Relaxed structures: Cd6Se5Te

One point defect at a time was put into Cd6Se5Te: Se vacancy (site 2 of 5); Te-on-Se antisite (site 5 of 5). The perfect cell has 36 atoms. Its lattice was held, and the atoms relaxed.

A neutral Se vacancy (site 2 of 5) in Cd6Se5Te (P3m1), 36-atom cell, relaxed in PBEsol:
{"group": "P31m", "cell": {"a": 7.531, "c": 21.326}, "sites": [["Cd", "1a", 0, 0, 0.0566], ["Cd", "1a", 0, 0, 0.3349], ["Cd", "1a", 0, 0, 0.6599], ["Cd", "2b", "1/3", "2/3", 0.0033], ["Cd", "2b", "1/3", "2/3", 0.3246], ["Cd", "2b", "1/3", "2/3", 0.6671], ["Cd", "3c", 0, 0.3062, 0.1596], ["Cd", "3c", 0, 0.3251, 0.8334], ["Cd", "3c", 0, 0.339, 0.4964], ["Se", "1a", 0, 0, 0.4586], ["Se", "1a", 0, 0, 0.7851], ["Se", "2b", "1/3", "2/3", 0.1288], ["Se", "2b", "1/3", "2/3", 0.4511], ["Se", "2b", "1/3", "2/3", 0.793], ["Se", "3c", 0, 0.3246, 0.2854], ["Se", "3c", 0, 0.3374, 0.6219], ["Te", "3c", 0, 0.2991, 0.9672]]}

A neutral Te-on-Se antisite (site 5 of 5) in Cd6Se5Te (P3m1), 36-atom cell, relaxed in PBEsol:
{"group": "P31m", "cell": {"a": 7.531, "c": 21.326}, "sites": [["Cd", "1a", 0, 0, 0.0073], ["Cd", "1a", 0, 0, 0.336], ["Cd", "1a", 0, 0, 0.6554], ["Cd", "2b", "1/3", "2/3", 0.0129], ["Cd", "2b", "1/3", "2/3", 0.3337], ["Cd", "2b", "1/3", "2/3", 0.6601], ["Cd", "3c", 0, 0.3302, 0.1724], ["Cd", "3c", 0, 0.3353, 0.4965], ["Cd", "3c", 0, 0.3498, 0.8278], ["Se", "1a", 0, 0, 0.131], ["Se", "1a", 0, 0, 0.4593], ["Se", "2b", "1/3", "2/3", 0.1353], ["Se", "2b", "1/3", "2/3", 0.4572], ["Se", "2b", "1/3", "2/3", 0.7841], ["Se", "3c", 0, 0.3319, 0.2959], ["Se", "3c", 0, 0.336, 0.6199], ["Te", "1a", 0, 0, 0.7859], ["Te", "3c", 0, 0.3379, 0.9588]]}
